Relaxed structures: GeSi3C3Sn

In GeSi3C3Sn, one Si atom in 12 (next to 1 C) was replaced by Al, P or Ga. All runs used one cell of 32 atoms, in which the atoms and the lattice relaxed.

Al substituting for Si (next to 1 C) in GeSi3C3Sn (P3m1), 1 in 12, relaxed in PBE (VASP):
{"group": "P3m1", "cell": {"a": 6.749, "c": 11.603}, "sites": [["Al", "1a", 0, 0, 0.3999], ["C", "1a", 0, 0, 0.235], ["C", "1b", "1/3", "2/3", 0.984], ["C", "1c", "2/3", "1/3", 0.7697], ["C", "3d", 0.1672, 0.3343, 0.769], ["C", "3d", 0.3354, 0.1677, 0.981], ["C", "3d", 0.5008, 0.0016, 0.2501], ["Ge", "1b", "1/3", "2/3", 0.5105], ["Ge", "3d", 0.3304, 0.1652, 0.5171], ["Si", "1b", "1/3", "2/3", 0.7199], ["Si", "1c", "2/3", "1/3", 0.934], ["Si", "3d", 0.1671, 0.3343, 0.935], ["Si", "3d", 0.3352, 0.1676, 0.7226], ["Si", "3d", 0.5017, 0.0035, 0.4114], ["Sn", "1b", "1/3", "2/3", 0.178], ["Sn", "3d", 0.3361, 0.168, 0.1727]]}

P substituting for Si (next to 1 C) in GeSi3C3Sn (P3m1), 1 in 12, relaxed in PBE (VASP):
{"group": "P3m1", "cell": {"a": 6.781, "c": 11.483}, "sites": [["C", "1a", 0, 0, 0.2562], ["C", "1b", "1/3", "2/3", 0.9802], ["C", "1c", "2/3", "1/3", 0.7674], ["C", "3d", 0.0013, 0.5006, 0.2471], ["C", "3d", 0.1663, 0.3326, 0.7676], ["C", "3d", 0.332, 0.166, 0.9819], ["Ge", "1b", "1/3", "2/3", 0.5137], ["Ge", "3d", 0.339, 0.1695, 0.5106], ["P", "1a", 0, 0, 0.4154], ["Si", "1b", "1/3", "2/3", 0.7225], ["Si", "1c", "2/3", "1/3", 0.9351], ["Si", "3d", 0.0055, 0.5027, 0.4089], ["Si", "3d", 0.1662, 0.3325, 0.9344], ["Si", "3d", 0.3318, 0.1659, 0.7217], ["Sn", "1b", "1/3", "2/3", 0.1727], ["Sn", "3d", 0.3322, 0.1661, 0.1761]]}

Ga substituting for Si (next to 1 C) in GeSi3C3Sn (P3m1), 1 in 12, relaxed in PBE (VASP):
{"group": "P3m1", "cell": {"a": 6.758, "c": 11.586}, "sites": [["C", "1a", 0, 0, 0.2359], ["C", "1b", "1/3", "2/3", 0.9837], ["C", "1c", "2/3", "1/3", 0.7693], ["C", "3d", 0.1671, 0.3342, 0.7688], ["C", "3d", 0.3353, 0.1677, 0.9811], ["C", "3d", 0.5006, 0.0012, 0.2499], ["Ga", "1a", 0, 0, 0.4034], ["Ge", "1b", "1/3", "2/3", 0.5114], ["Ge", "3d", 0.3355, 0.1677, 0.5161], ["Si", "1b", "1/3", "2/3", 0.7205], ["Si", "1c", "2/3", "1/3", 0.9341], ["Si", "3d", 0.167, 0.334, 0.935], ["Si", "3d", 0.3348, 0.1674, 0.7223], ["Si", "3d", 0.5006, 0.0012, 0.4111], ["Sn", "1b", "1/3", "2/3", 0.1775], ["Sn", "3d", 0.3358, 0.1679, 0.1732]]}
